Crystal record: Ca5V4NiO15 (P-3m1)

The starting structure is that of BaVO3 (P-3m1), with the V on one of its sites replaced by Ni, and Ba replaced by Ca.

VASP relaxed the atoms and the lattice in PBE+U, with PBE PAW potentials (O, Ca_pv, V_pv, Ni_pv), a 520 eV cutoff, Gaussian smearing of 0.05 eV, U = 3.25 eV on V d, U = 6.2 eV on Ni d and 5×5×2 k-points along the computed cell's own vectors. r2SCAN was run once at that geometry, with no U, from the same starting spins. The spins are collinear and spin–orbit coupling is left out, so no moment has an orbital part. An atom's moment is the part within a sphere round it, so the atoms' moments needn't add up to the cell's. In a test, such moments on V to Ni lay typically 0.2 to 0.4 μB from measured ordered moments. In a test, a search of spin orders like the one below ended with antiparallel spins for three in four known antiferromagnets, and with parallel ones for seven in eight ferromagnets.

Computing times, on virtual CPUs of a shared Intel Xeon server
Method | k-points | Work | Runs | Total CPU time
PBE+U (VASP) | 5×5×2 | 1 cell of 25 atoms, relaxed | 13 | 16 h
r2SCAN (VASP) | 5×5×2 | 1 cell of 25 atoms, fixed geometry | 1 | 4.6 h
A total includes any relaxation, mostly from another method's geometry, and further runs for band edges, spin states, other properties or references, whose cells and meshes can differ.

A machine-learned potential finds that the relaxed structure, once disturbed, distorts and gains about 51 meV per atom or more. In a metal, r2SCAN tends to overstate moments. The PBE+U formation energy is against the pure elements, each relaxed by the same method but with no U on V or Ni. It includes the fitted corrections of Wang et al. (2021) that the Materials Project uses: −0.687 eV for each O, −1.700 eV for each V and −2.541 eV for each Ni. In a test on known compounds, such values lay typically 0.05 eV per atom from measured enthalpies, and over 0.18 in one case of ten. It doesn't show whether the crystal is stable against other compounds.

The crystal is trigonal (P-3m1). Its 25-atom cell in fractional coordinates:
a, b, c = 5.422, 5.422, 11.392 Å; α, β, γ = 90°, 90°, 120°
O 0.836 0.164 0.3877
O 0.836 0.672 0.3877
O 0.328 0.164 0.3877
O 0.672 0.836 0.6123
O 0.164 0.328 0.6123
O 0.164 0.836 0.6123
O 0.8361 0.1639 0.809
O 0.8361 0.6723 0.809
O 0.3277 0.1639 0.809
O 0.6723 0.8361 0.191
O 0.5 0 0
O 0 0.5 0
O 0.1639 0.3277 0.191
O 0.1639 0.8361 0.191
O 0.5 0.5 0
Ca 0.6667 0.3333 0.5628
Ca 0.3333 0.6667 0.4372
Ca 0.6667 0.3333 0.2346
Ca 0.3333 0.6667 0.7654
Ca 0 0 0
V 0.6667 0.3333 0.9078
V 0.3333 0.6667 0.0922
V 0 0 0.284
V 0 0 0.716
Ni 0 0 0.5

Spin moments in μB, in the same order of atoms:
PBE+U: 0.04 0.04 0.04 0.04 0.04 0.04 0.03 0.03 0.03 0.04 0.07 0.07 0.04 0.04 0.07 0.00 0.00 0.02 0.02 0.00 −1.05 −0.87 −0.23 −0.17 1.70
r2SCAN: 0.06 0.06 0.06 0.06 0.06 0.06 −0.02 −0.02 −0.02 −0.02 −0.06 −0.06 −0.02 −0.02 −0.06 0.00 0.00 0.03 0.03 0.00 0.80 0.70 0.17 0.20 1.54

Property | Method and value
Net spin moment of the 25-atom cell | PBE+U gives 0.00 μB, r2SCAN gives 3.65 μB
Formation energy | PBE+U gives −2.675 eV/atom
Volume | PBE+U gives 11.60 Å³ per atom

In PBE+U the state given has antiparallel spins that cancel, and no gap or one of under 0.1 eV. Its spins started with sizes of 3 μB on some of the V and 3 μB on Ni. The crystal was first relaxed from a start with parallel spins, and two other patterns of signs were then tried at that geometry. The lower lay 2 meV per atom of Ni or V below the first state, so it was relaxed in its turn and is the one given. The first had parallel spins, with a net moment of 4.00 μB for this cell. So small a difference leaves the true order open. The relaxation kept the symmetry of the atoms and their starting spins. Any distortions of under 0.02 Å were then averaged out. r2SCAN reached another spin state than PBE+U did.